Cubic Cs2TaVS6 from first principles

Cs2TaVS6 was modelled from K2TaNbO6 (Pmm2; itself made from KNbO3 by substitution) by replacing O by S, then relaxing it anew from a structure of space group Fm-3m, then replacing K by Cs, then replacing Nb by V.

How was it computed?
The geometry is from PBE (GPAW, 500 eV cutoff) under symmetry constraints. Values from the machine-learned potential PET-OMAD-S and RPBE (VASP) follow a separate relaxation.

Computing times, on virtual CPUs of a shared server
Method | k-points | One run
PBE (GPAW) | 5×5×5 | 96 s on 2 CPUs
RPBE (VASP) | 5×5×5 | not given
PET-OMAD-S | n/a | under 1 s on 1 CPU
One run is the wall time to compute the 10-atom cell from scratch, at fixed geometry with those k-points, plus any analysis of its bands, orbitals and charges, which differs between methods.

A machine-learned potential finds that this structure, once disturbed, distorts and gains at least 186 meV per atom. The formation energy's elemental references include the S8 molecule.

Where are the atoms?
The crystal is cubic (Fm-3m). Its primitive cell in extended XYZ format, in Å:
10
Lattice="0 4.863 4.863 4.863 0 4.863 4.863 4.863 0" pbc="T T T"
S 2.402 4.863 4.863
S 7.324 4.863 4.863
S 4.863 2.402 4.863
S 4.863 7.324 4.863
S 4.863 4.863 2.402
S 4.863 4.863 7.324
Cs 2.432 2.432 2.432
Cs 7.295 7.295 7.295
V 0 0 0
Ta 4.863 4.863 4.863

Ta has 6 S at 2.46 Å; V has 6 S at 2.40 Å.

What is known of its stability?
At 0 K, PET-OMAD-S finds no imaginary vibration in a supercell of 80 atoms.

What does the calculation predict?
Method | Formation energy (eV/atom) | Volume per atom (Å³) | Bulk modulus (GPa)
PBE | −0.813 | 23.00 | n/a
PET-OMAD-S | −0.952 | 21.65 | 83
RPBE | −0.663 | 23.76 | n/a

It has no band gap in PBE.